CdSn5Te5S (Cm)

CdSn5Te5S was built from CdSn5Te6 (C2/m) by replacing 16.7% of the Te by S in an ordered pattern.

VASP relaxed the cell in r2SCAN, with PBE PAW potentials (S, Cd, Sn_d, Te), a 450 eV cutoff, Gaussian smearing of 0.02 eV. That geometry also served for G0W0@r2SCAN (VASP). A copy was also relaxed with PBEsol (VASP) and the machine-learned potential SevenNet-l3i5.

Computing times, on virtual CPUs of a shared AMD EPYC server
Method | k-points | One run
r2SCAN (VASP) | 4×4×4 | not given
r2SCAN (GPAW) | 4×4×4 | 13 min on 8 CPUs
PBEsol (VASP) | 4×4×4 | not given
B3LYP (VASP) | 2×2×2 | not given
HSE06 (VASP) | 2×2×2 | not given
G0W0@r2SCAN (VASP) | 2×2×2 | not given
SevenNet-l3i5 | n/a | under 1 s on 1 CPU
One run is the wall time to compute the 12-atom cell from scratch, at fixed geometry with those k-points, plus any analysis of its bands, orbitals and charges, which differs between methods.

The G0W0@r2SCAN k-mesh misses a band edge, which was reached by a step of 0.37 eV along the r2SCAN bands. Spin-orbit coupling is left out of the properties listed below, though the crystal holds Te. The formation energy's elemental references include the S8 molecule.

Monoclinic, Cm (No. 8), with a = 7.660 Å, b = 13.114 Å, c = 8.014 Å, β = 110.4°
Cd 2a (0.984, 0, 0.032)
Sn 2a (0.481, 0, 0.520), 4b (0.496, 0.1653, 0.009), 4b (0.020, 0.1536, 0.525)
S 2a (0.243, 0, 0.702)
Te 2a (0.748, 0, 0.249), 4b (0.241, 0.1675, 0.221), 4b (0.266, 0.3441, 0.744)

Cd has 5 Te at 2.91 to 3.10 Å.

Method | Band gap (eV) | Formation energy (eV/atom) | Volume per atom (Å³) | Bulk modulus (GPa)
r2SCAN | 0.28 | −0.302 | 31.44 | n/a
G0W0@r2SCAN | 0.43 | n/a | n/a | n/a
PBEsol | 0.00 | −0.295 | 29.58 | n/a
SevenNet-l3i5 | n/a | −0.311 | 31.31 | 28

The hybrid B3LYP in the program VASP disagrees on the band gap, giving 0.92 eV.

At 0 K, SevenNet-l3i5 finds no imaginary vibration at the zone centre.